Relaxed structures: WMo3SeTe7

One point defect at a time was put into WMo3SeTe7: Mo vacancy (site 1 of 3); Te vacancy (site 1 of 7); W-on-Te antisite (site 5 of 7). The perfect cell has 36 atoms. Its lattice was held, and the atoms relaxed.

WMo3SeTe7 (P3m1), relaxed in rVV10:
{"group": "P3m1", "cell": {"a": 3.565, "c": 28.222}, "sites": [["Mo", "1b", "1/3", "2/3", 0.3771], ["Mo", "1b", "1/3", "2/3", 0.8705], ["Mo", "1c", "2/3", "1/3", 0.1238], ["Se", "1b", "1/3", "2/3", 0.6886], ["Te", "1b", "1/3", "2/3", 0.0587], ["Te", "1b", "1/3", "2/3", 0.1889], ["Te", "1b", "1/3", "2/3", 0.5658], ["Te", "1c", "2/3", "1/3", 0.312], ["Te", "1c", "2/3", "1/3", 0.4422], ["Te", "1c", "2/3", "1/3", 0.8054], ["Te", "1c", "2/3", "1/3", 0.9356], ["W", "1c", "2/3", "1/3", 0.6315]]}

A neutral Mo vacancy (site 1 of 3) in WMo3SeTe7 (P3m1), 36-atom cell, spin-polarized, relaxed in rVV10:
{"group": "P31m", "cell": {"a": 6.175, "c": 28.222}, "sites": [["Mo", "2b", "1/3", "2/3", 0.1233], ["Mo", "3c", 0, 0.3344, 0.8698], ["Mo", "3c", 0, 0.3344, 0.3777], ["Se", "3c", 0, 0.3333, 0.6889], ["Te", "1a", 0, 0, 0.3128], ["Te", "1a", 0, 0, 0.4425], ["Te", "1a", 0, 0, 0.805], ["Te", "1a", 0, 0, 0.9347], ["Te", "2b", "1/3", "2/3", 0.3123], ["Te", "2b", "1/3", "2/3", 0.4428], ["Te", "2b", "1/3", "2/3", 0.8047], ["Te", "2b", "1/3", "2/3", 0.9352], ["Te", "3c", 0, 0.3226, 0.0589], ["Te", "3c", 0, 0.3239, 0.1882], ["Te", "3c", 0, 0.3333, 0.5662], ["W", "1a", 0, 0, 0.632], ["W", "2b", "1/3", "2/3", 0.632]]}

A neutral Te vacancy (site 1 of 7) in WMo3SeTe7 (P3m1), 36-atom cell, spin-polarized, relaxed in rVV10:
{"group": "P31m", "cell": {"a": 6.175, "c": 28.222}, "sites": [["Mo", "1a", 0, 0, 0.1231], ["Mo", "2b", "1/3", "2/3", 0.1239], ["Mo", "3c", 0, 0.3332, 0.8725], ["Mo", "3c", 0, 0.4308, 0.3788], ["Se", "3c", 0, 0.3342, 0.6925], ["Te", "1a", 0, 0, 0.3784], ["Te", "1a", 0, 0, 0.8075], ["Te", "1a", 0, 0, 0.9376], ["Te", "2b", "1/3", "2/3", 0.3062], ["Te", "2b", "1/3", "2/3", 0.4513], ["Te", "2b", "1/3", "2/3", 0.8075], ["Te", "2b", "1/3", "2/3", 0.9375], ["Te", "3c", 0, 0.3312, 0.1886], ["Te", "3c", 0, 0.3313, 0.5698], ["Te", "3c", 0, 0.3342, 0.0585], ["W", "1a", 0, 0, 0.636], ["W", "2b", "1/3", "2/3", 0.6353]]}

A neutral W-on-Te antisite (site 5 of 7) in WMo3SeTe7 (P3m1), 36-atom cell, spin-polarized, relaxed in rVV10:
{"group": "P31m", "cell": {"a": 6.175, "c": 28.222}, "sites": [["Mo", "1a", 0, 0, 0.1236], ["Mo", "2b", "1/3", "2/3", 0.124], ["Mo", "3c", 0, 0.3127, 0.8663], ["Mo", "3c", 0, 0.3332, 0.3778], ["Se", "3c", 0, 0.3311, 0.6896], ["Te", "1a", 0, 0, 0.3125], ["Te", "1a", 0, 0, 0.4428], ["Te", "1a", 0, 0, 0.938], ["Te", "2b", "1/3", "2/3", 0.3125], ["Te", "2b", "1/3", "2/3", 0.4428], ["Te", "2b", "1/3", "2/3", 0.802], ["Te", "2b", "1/3", "2/3", 0.9333], ["Te", "3c", 0, 0.3327, 0.1889], ["Te", "3c", 0, 0.3341, 0.567], ["Te", "3c", 0, 0.3345, 0.0587], ["W", "1a", 0, 0, 0.6324], ["W", "1a", 0, 0, 0.8108], ["W", "2b", "1/3", "2/3", 0.6329]]}
